Relaxed structures: LaCuO2

In LaCuO2, a fraction x of the La atoms was replaced by Ga. Every composition used one cell of 12 atoms with 3 of these sites, and the atoms and the lattice relaxed.

LaCuO2 (C2/m), relaxed in HSE06 (VASP):
{"group": "C2/m", "cell": {"a": 6.637, "b": 3.832, "c": 6.11, "beta": 111.27}, "sites": [["Cu", "2d", 0, 0.5, 0.5], ["La", "2a", 0, 0, 0], ["O", "4i", 0.1062, 0.5, 0.8188]]}

LaCuO2 (C2/m), relaxed in vdW-DF-cx (SIESTA):
{"group": "C2/m", "cell": {"a": 6.648, "b": 3.839, "c": 6.093, "beta": 111.38}, "sites": [["Cu", "2d", 0, 0.5, 0.5], ["La", "2a", 0, 0, 0], ["O", "4i", 0.1066, 0.5, 0.8202]]}

La2GaCu3O6 (C2/m), relaxed in PBEsol (VASP) (doubtful: it relaxed to a cell whose proportions differ from the given one's by over 8%):
{"group": "C2/m", "cell": {"a": 6.113, "b": 10.626, "c": 6.004, "beta": 110.38}, "sites": [["Cu", "2d", 0, 0.5, 0.5], ["Cu", "4h", 0, 0.1343, 0.5], ["Ga", "2a", 0, 0, 0], ["La", "4g", 0, 0.3328, 0], ["O", "4i", 0.145, 0.5, 0.8182], ["O", "8j", 0.0811, 0.1419, 0.8193]]}

La2GaCu3O6 (C2/m), relaxed in r2SCAN (VASP):
{"group": "C2/m", "cell": {"a": 6.133, "b": 10.663, "c": 6.041, "beta": 110.36}, "sites": [["Cu", "2d", 0, 0.5, 0.5], ["Cu", "4h", 0, 0.1332, 0.5], ["Ga", "2a", 0, 0, 0], ["La", "4g", 0, 0.3327, 0], ["O", "4i", 0.1467, 0.5, 0.8176], ["O", "8j", 0.0801, 0.141, 0.8189]]}

La2GaCu3O6 (C2/m), relaxed in vdW-DF-cx (SIESTA):
{"group": "C2/m", "cell": {"a": 6.144, "b": 10.691, "c": 6.074, "beta": 110.38}, "sites": [["Cu", "2d", 0, 0.5, 0.5], ["Cu", "4h", 0, 0.1319, 0.5], ["Ga", "2a", 0, 0, 0], ["La", "4g", 0, 0.3328, 0], ["O", "4i", 0.1432, 0.5, 0.8183], ["O", "8j", 0.0811, 0.1425, 0.819]]}

LaGa2Cu3O6 (C2/m), relaxed in PBEsol (VASP) (doubtful: it relaxed to a cell whose proportions differ from the given one's by over 8%):
{"group": "C2/m", "cell": {"a": 5.559, "b": 9.634, "c": 6.032, "beta": 107.76}, "sites": [["Cu", "2d", 0, 0.5, 0.5], ["Cu", "4h", 0, 0.1978, 0.5], ["Ga", "4g", 0, 0.3334, 0], ["La", "2a", 0, 0, 0], ["O", "4i", 0.0511, 0.5, 0.8148], ["O", "8j", 0.1297, 0.1939, 0.8161]]}

LaGa2Cu3O6 (C2/m), relaxed in r2SCAN (VASP):
{"group": "C2/m", "cell": {"a": 5.572, "b": 9.655, "c": 6.053, "beta": 107.68}, "sites": [["Cu", "2d", 0, 0.5, 0.5], ["Cu", "4h", 0, 0.1983, 0.5], ["Ga", "4g", 0, 0.3335, 0], ["La", "2a", 0, 0, 0], ["O", "4i", 0.0504, 0.5, 0.8153], ["O", "8j", 0.1307, 0.1946, 0.8167]]}

LaGa2Cu3O6 (C2/m), relaxed in vdW-DF-cx (SIESTA):
{"group": "C2/m", "cell": {"a": 5.585, "b": 9.695, "c": 6.098, "beta": 107.75}, "sites": [["Cu", "2d", 0, 0.5, 0.5], ["Cu", "4h", 0, 0.1994, 0.5], ["Ga", "4g", 0, 0.3333, 0], ["La", "2a", 0, 0, 0], ["O", "4i", 0.051, 0.5, 0.8146], ["O", "8j", 0.1288, 0.1936, 0.816]]}

GaCuO2 (C2/m), relaxed in HSE06 (VASP):
{"group": "C2/m", "cell": {"a": 5.171, "b": 2.985, "c": 5.979, "beta": 106.78}, "sites": [["Cu", "2d", 0, 0.5, 0.5], ["Ga", "2a", 0, 0, 0], ["O", "4i", 0.1082, 0.5, 0.8248]]}

GaCuO2 (started in C2/m), relaxed in vdW-DF-cx (SIESTA):
{"group": "R-3m", "cell": {"a": 2.992, "c": 17.311}, "sites": [["Cu", "3b", 0, 0, 0.5], ["Ga", "3a", 0, 0, 0], ["O", "6c", 0, 0, 0.3926]]}
